Relaxed structures: KNa4I5

In KNa4I5, every I atom was replaced by Cl or Br. Each began in the structure of KNa4I5, and the atoms and the lattice relaxed within its symmetry.

KNa4I5 (Immm), relaxed in PBEsol (our DFT code):
{"group": "Immm", "cell": {"a": 4.59, "b": 6.582, "c": 23.104}, "sites": [["I", "2d", 0, 0.5, 0], ["I", "4j", 0, 0.5, 0.1986], ["I", "4j", 0, 0.5, 0.3901], ["K", "2a", 0, 0, 0], ["Na", "4i", 0, 0, 0.2046], ["Na", "4i", 0, 0, 0.3981]]}

KNa4I5 (Immm), relaxed in AM05 (VASP):
{"group": "Immm", "cell": {"a": 4.666, "b": 6.701, "c": 23.486}, "sites": [["I", "2d", 0, 0.5, 0], ["I", "4j", 0, 0.5, 0.1989], ["I", "4j", 0, 0.5, 0.3901], ["K", "2a", 0, 0, 0], ["Na", "4i", 0, 0, 0.2042], ["Na", "4i", 0, 0, 0.3974]]}

KNa4Cl5 (Immm), relaxed in HSE06 (our DFT code):
{"group": "Immm", "cell": {"a": 4.069, "b": 5.879, "c": 20.538}, "sites": [["Cl", "2d", 0, 0.5, 0], ["Cl", "4j", 0, 0.5, 0.1989], ["Cl", "4j", 0, 0.5, 0.3882], ["K", "2a", 0, 0, 0], ["Na", "4i", 0, 0, 0.2045], ["Na", "4i", 0, 0, 0.3961]]}

KNa4Cl5 (Immm), relaxed in r2SCAN (our DFT code):
{"group": "Immm", "cell": {"a": 4.036, "b": 5.829, "c": 20.394}, "sites": [["Cl", "2d", 0, 0.5, 0], ["Cl", "4j", 0, 0.5, 0.1989], ["Cl", "4j", 0, 0.5, 0.3882], ["K", "2a", 0, 0, 0], ["Na", "4i", 0, 0, 0.2049], ["Na", "4i", 0, 0, 0.3965]]}

KNa4Cl5 (Immm), relaxed in AM05 (VASP):
{"group": "Immm", "cell": {"a": 4.085, "b": 5.893, "c": 20.597}, "sites": [["Cl", "2d", 0, 0.5, 0], ["Cl", "4j", 0, 0.5, 0.199], ["Cl", "4j", 0, 0.5, 0.3887], ["K", "2a", 0, 0, 0], ["Na", "4i", 0, 0, 0.2043], ["Na", "4i", 0, 0, 0.3962]]}

KNa4Cl5 (Immm), relaxed in mBEEF (VASP):
{"group": "Immm", "cell": {"a": 4.03, "b": 5.861, "c": 20.308}, "sites": [["Cl", "2d", 0, 0.5, 0], ["Cl", "4j", 0, 0.5, 0.1982], ["Cl", "4j", 0, 0.5, 0.3867], ["K", "2a", 0, 0, 0], ["Na", "4i", 0, 0, 0.2062], ["Na", "4i", 0, 0, 0.397]]}

KNa4Br5 (Immm), relaxed in PBEsol (our DFT code):
{"group": "Immm", "cell": {"a": 4.257, "b": 6.12, "c": 21.44}, "sites": [["Br", "2d", 0, 0.5, 0], ["Br", "4j", 0, 0.5, 0.1988], ["Br", "4j", 0, 0.5, 0.3894], ["K", "2a", 0, 0, 0], ["Na", "4i", 0, 0, 0.2045], ["Na", "4i", 0, 0, 0.3973]]}

KNa4Br5 (Immm), relaxed in r2SCAN (our DFT code):
{"group": "Immm", "cell": {"a": 4.274, "b": 6.156, "c": 21.561}, "sites": [["Br", "2d", 0, 0.5, 0], ["Br", "4j", 0, 0.5, 0.1989], ["Br", "4j", 0, 0.5, 0.3891], ["K", "2a", 0, 0, 0], ["Na", "4i", 0, 0, 0.2046], ["Na", "4i", 0, 0, 0.3971]]}

KNa4Br5 (Immm), relaxed in AM05 (VASP):
{"group": "Immm", "cell": {"a": 4.322, "b": 6.219, "c": 21.764}, "sites": [["Br", "2d", 0, 0.5, 0], ["Br", "4j", 0, 0.5, 0.199], ["Br", "4j", 0, 0.5, 0.3894], ["K", "2a", 0, 0, 0], ["Na", "4i", 0, 0, 0.2042], ["Na", "4i", 0, 0, 0.3967]]}

KNa4Br5 (Immm), relaxed in mBEEF (VASP):
{"group": "Immm", "cell": {"a": 4.273, "b": 6.174, "c": 21.43}, "sites": [["Br", "2d", 0, 0.5, 0], ["Br", "4j", 0, 0.5, 0.1989], ["Br", "4j", 0, 0.5, 0.388], ["K", "2a", 0, 0, 0], ["Na", "4i", 0, 0, 0.2041], ["Na", "4i", 0, 0, 0.396]]}
